Relaxed structures: Ba3Hf2MnO9

One point defect at a time was put into Ba3Hf2MnO9: O vacancy (next to 1 Hf and 1 Mn); Li interstitial; H interstitial. The perfect cell has 30 atoms. Its lattice was held, and the atoms relaxed.

Ba3Hf2MnO9 (P-3m1), spin-polarized, relaxed in HSE06:
{"group": "P-3m1", "cell": {"a": 5.752, "c": 7.053}, "sites": [["Ba", "1a", 0, 0, 0], ["Ba", "2d", "1/3", "2/3", 0.6629], ["Hf", "2d", "1/3", "2/3", 0.1752], ["Mn", "1b", 0, 0, 0.5], ["O", "3e", 0, 0.5, 0], ["O", "6i", 0.1591, 0.3182, 0.3427]]}

Ba3Hf2MnO9 (P-3m1), spin-polarized, relaxed in r2SCAN:
{"group": "P-3m1", "cell": {"a": 5.761, "c": 7.063}, "sites": [["Ba", "1a", 0, 0, 0], ["Ba", "2d", "1/3", "2/3", 0.663], ["Hf", "2d", "1/3", "2/3", 0.175], ["Mn", "1b", 0, 0, 0.5], ["O", "3e", 0, 0.5, 0], ["O", "6i", 0.1594, 0.3189, 0.3422]]}

A neutral O vacancy (next to 1 Hf and 1 Mn) in Ba3Hf2MnO9 (P-3m1), 30-atom cell, spin-polarized, relaxed in HSE06:
29
Lattice="5.7518 0 0 -2.8759 4.9812 0 0 0 14.1062" pbc="T T T"
O 2.738 0.083 0
O 4.173 2.568 0
O 1.284 2.58 0.15
Hf 2.813 1.697 1.227
O 4.28 0.85 2.312
Ba -0.023 3.334 2.304
O 1.428 0.738 2.544
O 2.95 3.375 2.544
Mn 5.676 0.044 3.457
O 0.012 1.607 4.647
Ba 2.968 1.607 4.635
O 1.49 4.167 4.647
Hf 0.213 3.198 5.927
O 2.804 0.006 6.849
O 4.273 2.55 6.849
O 1.482 2.465 7.113
Ba -2.765 4.917 7.205
Hf 2.994 1.592 8.299
O 4.495 0.725 9.345
O 1.55 0.763 9.381
O 2.99 3.258 9.381
Ba 0.068 3.282 9.546
Mn -2.845 4.963 10.593
Ba 2.836 1.683 11.734
O -1.554 4.218 11.714
O -0.045 1.691 11.753
O 1.389 4.175 11.753
Hf -0.075 3.364 12.892
Ba 5.671 0.046 14.049

A neutral O vacancy (next to 1 Hf and 1 Mn) in Ba3Hf2MnO9 (P-3m1), 30-atom cell, spin-polarized, relaxed in PBEsol (doubtful):
29
Lattice="5.7271 0 0 -2.8635 4.9598 0 0 0 14.043" pbc="T T T"
O 1.36 2.521 0.048
Hf 2.842 1.665 1.22
O 4.289 0.83 2.329
Ba 0.011 3.3 2.31
O 1.404 0.755 2.465
O 2.912 3.367 2.465
Mn 5.711 0.01 3.484
O 0.022 1.585 4.65
Ba 2.926 1.617 4.624
O 1.502 4.148 4.65
Hf 0.132 3.23 5.875
O 2.795 0.023 6.931
O 4.241 2.528 6.931
O 1.423 2.485 7.09
Ba -2.833 4.942 7.116
Hf 2.905 1.629 8.294
O 1.406 0.78 9.411
O 4.386 0.774 9.368
Ba 0.015 3.298 9.444
O 2.891 3.352 9.411
Mn -2.849 4.952 10.536
O -0.004 1.589 11.632
O -1.499 4.172 11.626
O 1.485 4.169 11.632
Ba 2.849 1.662 11.692
Hf -0.027 3.322 12.793
O 2.807 0.031 14.013
Ba 5.7 0.016 14.02
O 4.24 2.513 14.013

A neutral O vacancy (next to 1 Hf and 1 Mn) in Ba3Hf2MnO9 (P-3m1), 30-atom cell, spin-polarized, relaxed in r2SCAN:
29
Lattice="5.7609 0 0 -2.8805 4.9891 0 0 0 14.1253" pbc="T T T"
O 2.756 0.076 0.009
O 4.193 2.564 0.009
O 1.301 2.575 0.136
Hf 2.822 1.697 1.226
O 4.291 0.849 2.333
Ba -0.019 3.337 2.316
O 1.415 0.751 2.528
O 2.938 3.388 2.528
Mn 5.688 0.042 3.466
Ba 2.961 1.616 4.648
O 0.011 1.609 4.651
O 1.492 4.175 4.651
Hf 0.205 3.207 5.933
O 2.82 0.002 6.873
O 4.289 2.546 6.873
O 1.488 2.467 7.105
Ba -2.78 4.931 7.196
Hf 2.995 1.597 8.314
O 4.492 0.733 9.367
O 1.542 0.771 9.391
O 2.983 3.268 9.391
Ba 0.065 3.289 9.546
Mn -2.852 4.973 10.609
O -1.553 4.223 11.732
O -0.044 1.692 11.772
Ba 2.843 1.685 11.751
O 1.393 4.181 11.772
Hf -0.069 3.366 12.909
Ba 5.687 0.043 14.078

A neutral Li interstitial in Ba3Hf2MnO9 (P-3m1), 30-atom cell, spin-polarized, relaxed in HSE06:
31
Lattice="5.7518 0 0 -2.8759 4.9812 0 0 0 14.1062" pbc="T T T"
Hf 2.796 1.614 1.218
Li 1.438 4.151 1.271
O 4.227 0.73 2.318
O 2.746 3.296 2.318
O 1.289 0.744 2.358
Ba -0.324 3.134 2.576
Mn 2.836 4.958 3.564
Ba 2.825 1.631 4.701
O -0.008 1.665 4.729
O -1.438 4.142 4.729
O 1.507 4.191 4.679
Hf 0.028 3.337 5.873
Ba 0.032 0.018 7.036
O 2.929 0.042 7.102
O 1.501 2.516 7.102
O -1.381 2.523 7.153
Hf 2.914 1.683 8.294
Ba 0.043 3.346 9.408
O 1.394 0.805 9.469
O 4.414 0.805 9.498
O 2.904 3.421 9.498
Mn 0.03 0.017 10.531
O 0.055 1.608 11.661
Ba 2.927 1.69 11.69
O -1.456 4.225 11.661
O 1.546 4.213 11.689
Hf 0.007 3.325 12.822
Ba 0.166 0.096 13.831
O 4.292 2.478 14.027
O 1.416 2.553 14.091
O 0.043 4.931 14.091

A neutral Li interstitial in Ba3Hf2MnO9 (P-3m1), 30-atom cell, spin-polarized, relaxed in PBEsol (doubtful):
31
Lattice="5.7271 0 0 -2.8635 4.9598 0 0 0 14.043" pbc="T T T"
O 1.464 2.569 0.038
O 0.094 4.943 0.038
Hf 2.834 1.636 1.248
Li 1.49 4.167 1.273
O 4.297 0.73 2.392
O 1.329 0.767 2.379
O 2.78 3.356 2.392
Ba -0.287 3.141 2.541
Mn 2.819 4.934 3.547
O -0.051 1.559 4.643
O -1.539 4.136 4.643
O 1.446 4.141 4.616
Ba 2.79 1.611 4.698
Hf -0.019 3.296 5.82
O 1.427 2.473 7.023
O 4.288 2.475 7.036
O -0.008 4.959 7.023
Ba 2.85 4.952 7.032
Hf 2.866 1.655 8.264
O 1.38 0.797 9.409
O 4.365 0.8 9.423
Ba 0.019 3.317 9.364
O 2.876 3.38 9.423
Mn 0.029 0.017 10.488
O 0.066 1.629 11.624
Ba 2.942 1.698 11.625
O -1.42 4.202 11.624
O 1.545 4.199 11.653
Hf 0.045 3.333 12.766
Ba 0.213 0.123 13.743
O -1.408 2.494 14.038

A neutral Li interstitial in Ba3Hf2MnO9 (P-3m1), 30-atom cell, spin-polarized, relaxed in r2SCAN:
31
Lattice="5.7609 0 0 -2.8805 4.9891 0 0 0 14.1253" pbc="T T T"
Hf 2.804 1.619 1.22
Li 1.439 4.157 1.268
O 4.234 0.729 2.32
O 2.748 3.303 2.32
O 1.295 0.747 2.361
Ba -0.319 3.142 2.576
Mn 2.841 4.966 3.57
Ba 2.831 1.635 4.707
O -0.01 1.665 4.738
O -1.443 4.148 4.738
O 1.506 4.195 4.684
Hf 0.025 3.341 5.881
Ba 0.031 0.018 7.048
O 2.932 0.041 7.109
O 1.501 2.518 7.109
O -1.387 2.525 7.157
Hf 2.917 1.684 8.302
Ba 0.042 3.35 9.422
O 1.4 0.808 9.478
O 4.418 0.808 9.505
O 2.909 3.422 9.505
Mn 0.029 0.017 10.545
O 0.054 1.615 11.68
Ba 2.931 1.692 11.708
O -1.455 4.229 11.68
O 1.544 4.217 11.707
Hf 0.008 3.331 12.841
Ba 0.168 0.097 13.859
O 4.303 2.484 14.054
O 1.421 2.559 14.111
O 0.047 4.94 14.111

A neutral H interstitial in Ba3Hf2MnO9 (P-3m1), 30-atom cell, spin-polarized, relaxed in HSE06:
31
Lattice="5.7518 0 0 -2.8759 4.9812 0 0 0 14.1062" pbc="T T T"
Hf 2.695 1.776 1.16
H -0.58 1.01 2.082
O 1.233 0.865 2.331
O 4.236 0.897 2.315
O 2.804 3.392 2.414
Ba -0.054 3.469 2.419
Mn 2.928 4.881 3.68
O 0.032 1.504 4.735
Ba 2.906 1.615 4.736
O -1.312 4.074 4.706
O 1.535 4.104 4.73
Hf 0.054 3.236 5.88
O 1.495 2.41 7.109
O 4.341 2.432 7.125
Ba -2.839 4.918 7.1
O 0.044 4.912 7.14
Hf 2.898 1.605 8.316
Ba 0.001 3.285 9.431
O 1.357 0.766 9.503
O 4.383 0.771 9.502
O 2.858 3.378 9.498
Mn 2.839 4.974 10.567
O -0.049 1.597 11.694
Ba 2.813 1.675 11.704
O -1.578 4.197 11.689
O 1.44 4.2 11.679
Hf -0.1 3.365 12.841
Ba 5.67 0.017 13.935
O 2.768 0.056 14.063
O 4.234 2.523 14.082
O 1.343 2.587 14.058

A neutral H interstitial in Ba3Hf2MnO9 (P-3m1), 30-atom cell, spin-polarized, relaxed in PBEsol:
31
Lattice="5.7271 0 0 -2.8635 4.9598 0 0 0 14.043" pbc="T T T"
Hf 2.693 1.767 1.163
H -0.5 0.985 2.114
O 1.208 0.863 2.319
O 4.245 0.901 2.286
O 2.795 3.375 2.426
Ba -0.054 3.458 2.39
Mn 2.917 4.843 3.681
O 0.024 1.483 4.715
Ba 2.894 1.597 4.712
O -1.311 4.069 4.668
O 1.523 4.084 4.702
Hf 0.047 3.215 5.854
O 1.483 2.397 7.067
O 4.312 2.423 7.08
O 0.038 4.886 7.1
Ba 2.893 4.893 7.078
Hf 2.878 1.597 8.287
Ba -0.004 3.271 9.389
O 2.842 3.359 9.448
O 1.351 0.765 9.453
O 4.36 0.771 9.454
Mn 2.824 4.954 10.521
O -0.05 1.596 11.643
O -1.571 4.182 11.632
O 1.428 4.185 11.625
Ba 2.798 1.673 11.657
Hf -0.1 3.354 12.778
Ba 5.641 0.025 13.874
O 2.752 0.061 14.003
O 4.207 2.525 14.017
O 1.34 2.586 14.002

A neutral H interstitial in Ba3Hf2MnO9 (P-3m1), 30-atom cell, spin-polarized, relaxed in r2SCAN:
31
Lattice="5.7609 0 0 -2.8805 4.9891 0 0 0 14.1253" pbc="T T T"
Hf 2.702 1.78 1.16
H -0.568 1.008 2.102
O 1.249 0.868 2.339
O 4.247 0.904 2.312
O 2.812 3.401 2.415
Ba -0.054 3.475 2.417
Mn 2.935 4.885 3.689
O 0.03 1.507 4.739
Ba 2.909 1.615 4.736
O -1.326 4.077 4.721
O 1.525 4.111 4.731
Hf 0.051 3.24 5.889
O 1.498 2.414 7.114
O 4.348 2.432 7.133
O 0.041 4.919 7.145
Ba 2.915 4.923 7.109
Hf 2.9 1.607 8.323
Ba -0.001 3.29 9.445
O 1.361 0.769 9.509
O 4.384 0.772 9.511
O 2.863 3.379 9.505
Mn 2.844 4.981 10.581
O -0.05 1.605 11.713
Ba 2.818 1.678 11.72
O -1.575 4.204 11.706
O 1.441 4.205 11.699
Hf -0.1 3.372 12.86
Ba 5.679 0.021 13.963
O 2.775 0.058 14.083
O 4.239 2.532 14.1
O 1.342 2.589 14.081
